Relaxed structures: PtAg3

A uniaxial stress strained PtAg3 along [001]. Positive strain is tensile. The atoms and the rest of the lattice relaxed, so that the only stress is the imposed one.

PtAg3 (Pm-3m), relaxed in vdW-DF2 (VASP):
{"group": "Pm-3m", "cell": {"a": 4.244}, "sites": [["Ag", "3c", 0, 0.5, 0.5], ["Pt", "1a", 0, 0, 0]]}

PtAg3 (Pm-3m), -1% uniaxial strain along [001], relaxed in r2SCAN (our DFT code):
{"group": "P4/mmm", "cell": {"a": 4.068, "c": 4.011}, "sites": [["Ag", "1c", 0.5, 0.5, 0], ["Ag", "2e", 0, 0.5, 0.5], ["Pt", "1a", 0, 0, 0]]}

PtAg3 (Pm-3m), -1% uniaxial strain along [001], relaxed in PBEsol (our DFT code):
{"group": "P4/mmm", "cell": {"a": 4.026, "c": 3.969}, "sites": [["Ag", "1c", 0.5, 0.5, 0], ["Ag", "2e", 0, 0.5, 0.5], ["Pt", "1a", 0, 0, 0]]}

PtAg3 (Pm-3m), -1% uniaxial strain along [001], relaxed in vdW-DF2 (VASP):
{"group": "P4/mmm", "cell": {"a": 4.262, "c": 4.202}, "sites": [["Ag", "1c", 0.5, 0.5, 0], ["Ag", "2e", 0, 0.5, 0.5], ["Pt", "1a", 0, 0, 0]]}

PtAg3 (Pm-3m), -1% uniaxial strain along [001], relaxed in rSCAN (GPAW):
{"group": "P4/mmm", "cell": {"a": 4.069, "c": 4.012}, "sites": [["Ag", "1c", 0.5, 0.5, 0], ["Ag", "2e", 0, 0.5, 0.5], ["Pt", "1a", 0, 0, 0]]}

PtAg3 (Pm-3m), -1% uniaxial strain along [001], relaxed in HSE06 (our DFT code):
{"group": "P4/mmm", "cell": {"a": 4.087, "c": 4.028}, "sites": [["Ag", "1c", 0.5, 0.5, 0], ["Ag", "2e", 0, 0.5, 0.5], ["Pt", "1a", 0, 0, 0]]}

PtAg3 (Pm-3m), -1% uniaxial strain along [001], relaxed in HISS (our DFT code):
{"group": "P4/mmm", "cell": {"a": 4.087, "c": 4.028}, "sites": [["Ag", "1c", 0.5, 0.5, 0], ["Ag", "2e", 0, 0.5, 0.5], ["Pt", "1a", 0, 0, 0]]}

PtAg3 (Pm-3m), -1% uniaxial strain along [001], relaxed in WC (SIESTA):
{"group": "P4/mmm", "cell": {"a": 4.047, "c": 3.988}, "sites": [["Ag", "1c", 0.5, 0.5, 0], ["Ag", "2e", 0, 0.5, 0.5], ["Pt", "1a", 0, 0, 0]]}

PtAg3 (Pm-3m), +1% uniaxial strain along [001], relaxed in r2SCAN (our DFT code):
{"group": "P4/mmm", "cell": {"a": 4.035, "c": 4.092}, "sites": [["Ag", "1c", 0.5, 0.5, 0], ["Ag", "2e", 0, 0.5, 0.5], ["Pt", "1a", 0, 0, 0]]}

PtAg3 (Pm-3m), +1% uniaxial strain along [001], relaxed in PBEsol (our DFT code):
{"group": "P4/mmm", "cell": {"a": 3.992, "c": 4.049}, "sites": [["Ag", "1c", 0.5, 0.5, 0], ["Ag", "2e", 0, 0.5, 0.5], ["Pt", "1a", 0, 0, 0]]}

PtAg3 (Pm-3m), +1% uniaxial strain along [001], relaxed in vdW-DF2 (VASP):
{"group": "P4/mmm", "cell": {"a": 4.228, "c": 4.287}, "sites": [["Ag", "1c", 0.5, 0.5, 0], ["Ag", "2e", 0, 0.5, 0.5], ["Pt", "1a", 0, 0, 0]]}

PtAg3 (Pm-3m), +1% uniaxial strain along [001], relaxed in rSCAN (GPAW):
{"group": "P4/mmm", "cell": {"a": 4.036, "c": 4.093}, "sites": [["Ag", "1c", 0.5, 0.5, 0], ["Ag", "2e", 0, 0.5, 0.5], ["Pt", "1a", 0, 0, 0]]}

PtAg3 (Pm-3m), +1% uniaxial strain along [001], relaxed in HSE06 (our DFT code):
{"group": "P4/mmm", "cell": {"a": 4.052, "c": 4.11}, "sites": [["Ag", "1c", 0.5, 0.5, 0], ["Ag", "2e", 0, 0.5, 0.5], ["Pt", "1a", 0, 0, 0]]}

PtAg3 (Pm-3m), +1% uniaxial strain along [001], relaxed in HISS (our DFT code):
{"group": "P4/mmm", "cell": {"a": 4.052, "c": 4.109}, "sites": [["Ag", "1c", 0.5, 0.5, 0], ["Ag", "2e", 0, 0.5, 0.5], ["Pt", "1a", 0, 0, 0]]}

PtAg3 (Pm-3m), +1% uniaxial strain along [001], relaxed in WC (SIESTA):
{"group": "P4/mmm", "cell": {"a": 4.01, "c": 4.069}, "sites": [["Ag", "1c", 0.5, 0.5, 0], ["Ag", "2e", 0, 0.5, 0.5], ["Pt", "1a", 0, 0, 0]]}

PtAg3 (Pm-3m), +2% uniaxial strain along [001], relaxed in r2SCAN (our DFT code):
{"group": "P4/mmm", "cell": {"a": 4.019, "c": 4.132}, "sites": [["Ag", "1c", 0.5, 0.5, 0], ["Ag", "2e", 0, 0.5, 0.5], ["Pt", "1a", 0, 0, 0]]}

PtAg3 (Pm-3m), +2% uniaxial strain along [001], relaxed in PBEsol (our DFT code):
{"group": "P4/mmm", "cell": {"a": 3.976, "c": 4.089}, "sites": [["Ag", "1c", 0.5, 0.5, 0], ["Ag", "2e", 0, 0.5, 0.5], ["Pt", "1a", 0, 0, 0]]}

PtAg3 (Pm-3m), +2% uniaxial strain along [001], relaxed in LDA (VASP):
{"group": "P4/mmm", "cell": {"a": 3.937, "c": 4.049}, "sites": [["Ag", "1c", 0.5, 0.5, 0], ["Ag", "2e", 0, 0.5, 0.5], ["Pt", "1a", 0, 0, 0]]}

PtAg3 (Pm-3m), +2% uniaxial strain along [001], relaxed in vdW-DF2 (VASP):
{"group": "P4/mmm", "cell": {"a": 4.211, "c": 4.329}, "sites": [["Ag", "1c", 0.5, 0.5, 0], ["Ag", "2e", 0, 0.5, 0.5], ["Pt", "1a", 0, 0, 0]]}

PtAg3 (Pm-3m), +2% uniaxial strain along [001], relaxed in rSCAN (GPAW):
{"group": "P4/mmm", "cell": {"a": 4.02, "c": 4.133}, "sites": [["Ag", "1c", 0.5, 0.5, 0], ["Ag", "2e", 0, 0.5, 0.5], ["Pt", "1a", 0, 0, 0]]}

PtAg3 (Pm-3m), +2% uniaxial strain along [001], relaxed in HSE06 (our DFT code):
{"group": "P4/mmm", "cell": {"a": 4.037, "c": 4.151}, "sites": [["Ag", "1c", 0.5, 0.5, 0], ["Ag", "2e", 0, 0.5, 0.5], ["Pt", "1a", 0, 0, 0]]}

PtAg3 (Pm-3m), +2% uniaxial strain along [001], relaxed in HISS (our DFT code):
{"group": "P4/mmm", "cell": {"a": 4.037, "c": 4.15}, "sites": [["Ag", "1c", 0.5, 0.5, 0], ["Ag", "2e", 0, 0.5, 0.5], ["Pt", "1a", 0, 0, 0]]}

PtAg3 (Pm-3m), +2% uniaxial strain along [001], relaxed in WC (SIESTA):
{"group": "P4/mmm", "cell": {"a": 3.994, "c": 4.109}, "sites": [["Ag", "1c", 0.5, 0.5, 0], ["Ag", "2e", 0, 0.5, 0.5], ["Pt", "1a", 0, 0, 0]]}

PtAg3 (Pm-3m), +2% uniaxial strain along [001], other dimensions held, relaxed in r2SCAN (our DFT code):
{"group": "P4/mmm", "cell": {"a": 4.051, "c": 4.132}, "sites": [["Ag", "1c", 0.5, 0.5, 0], ["Ag", "2e", 0, 0.5, 0.5], ["Pt", "1a", 0, 0, 0]]}

PtAg3 (Pm-3m), +2% uniaxial strain along [001], other dimensions held, relaxed in PBEsol (our DFT code):
{"group": "P4/mmm", "cell": {"a": 4.009, "c": 4.089}, "sites": [["Ag", "1c", 0.5, 0.5, 0], ["Ag", "2e", 0, 0.5, 0.5], ["Pt", "1a", 0, 0, 0]]}

PtAg3 (Pm-3m), +2% uniaxial strain along [001], other dimensions held, relaxed in vdW-DF2 (VASP):
{"group": "P4/mmm", "cell": {"a": 4.244, "c": 4.329}, "sites": [["Ag", "1c", 0.5, 0.5, 0], ["Ag", "2e", 0, 0.5, 0.5], ["Pt", "1a", 0, 0, 0]]}

PtAg3 (Pm-3m), +2% uniaxial strain along [001], other dimensions held, relaxed in rSCAN (GPAW):
{"group": "P4/mmm", "cell": {"a": 4.052, "c": 4.133}, "sites": [["Ag", "1c", 0.5, 0.5, 0], ["Ag", "2e", 0, 0.5, 0.5], ["Pt", "1a", 0, 0, 0]]}

PtAg3 (Pm-3m), +2% uniaxial strain along [001], other dimensions held, relaxed in HSE06 (our DFT code):
{"group": "P4/mmm", "cell": {"a": 4.069, "c": 4.151}, "sites": [["Ag", "1c", 0.5, 0.5, 0], ["Ag", "2e", 0, 0.5, 0.5], ["Pt", "1a", 0, 0, 0]]}

PtAg3 (Pm-3m), +2% uniaxial strain along [001], other dimensions held, relaxed in HISS (our DFT code):
{"group": "P4/mmm", "cell": {"a": 4.068, "c": 4.15}, "sites": [["Ag", "1c", 0.5, 0.5, 0], ["Ag", "2e", 0, 0.5, 0.5], ["Pt", "1a", 0, 0, 0]]}

PtAg3 (Pm-3m), +2% uniaxial strain along [001], other dimensions held, relaxed in WC (SIESTA):
{"group": "P4/mmm", "cell": {"a": 4.029, "c": 4.109}, "sites": [["Ag", "1c", 0.5, 0.5, 0], ["Ag", "2e", 0, 0.5, 0.5], ["Pt", "1a", 0, 0, 0]]}
